Relaxed structures: BaSrV2O6

In BaSrV2O6, the spins of the V atoms were started parallel, alternating in sign from one plane of V to the next, or absent. The atoms, the lattice and the sizes of the moments relaxed in each state.

BaSrV2O6 (P-6m2), spins ferromagnetic, unstable to distortion according to a learned potential, relaxed in PBEsol (VASP):
{"group": "P-6m2", "cell": {"a": 5.652, "c": 4.658}, "sites": [["Ba", "1d", "1/3", "2/3", 0.5], ["O", "3j", 0.1562, 0.3125, 0], ["O", "3k", 0.3139, 0.1569, 0.5], ["Sr", "1e", "2/3", "1/3", 0], ["V", "2g", 0, 0, 0.2504]]}
